Relaxed structures: GeO2

In GeO2, one Ge atom in 8 was replaced by Si, In or Hf. All runs used one cell of 24 atoms, in which the atoms and the lattice relaxed.

Si substituting for Ge in GeO2 (P42/mnm), 1 in 8, relaxed in PBEsol (VASP):
{"group": "Immm", "cell": {"a": 6.214, "b": 6.225, "c": 11.445}, "sites": [["Ge", "2b", 0, 0.5, 0.5], ["Ge", "4i", 0, 0, 0.124], ["Ge", "4i", 0, 0, 0.3761], ["Ge", "4j", 0, 0.5, 0.2473], ["O", "4e", 0.1954, 0, 0], ["O", "4f", 0.2009, 0, 0.5], ["O", "8l", 0, 0.3056, 0.3741], ["O", "8l", 0, 0.3113, 0.1183], ["O", "8m", 0.1937, 0, 0.2495], ["Si", "2d", 0, 0.5, 0]]}

Hf substituting for Ge in GeO2 (P42/mnm), 1 in 8, relaxed in PBEsol (VASP):
{"group": "Immm", "cell": {"a": 6.312, "b": 6.382, "c": 11.715}, "sites": [["Ge", "2b", 0, 0.5, 0.5], ["Ge", "4i", 0, 0, 0.1253], ["Ge", "4i", 0, 0, 0.3715], ["Ge", "4j", 0, 0.5, 0.2544], ["Hf", "2d", 0, 0.5, 0], ["O", "4g", 0, 0.1837, 0], ["O", "4h", 0, 0.1902, 0.5], ["O", "8l", 0, 0.1945, 0.2477], ["O", "8m", 0.1925, 0.5, 0.377], ["O", "8m", 0.2013, 0.5, 0.1356]]}
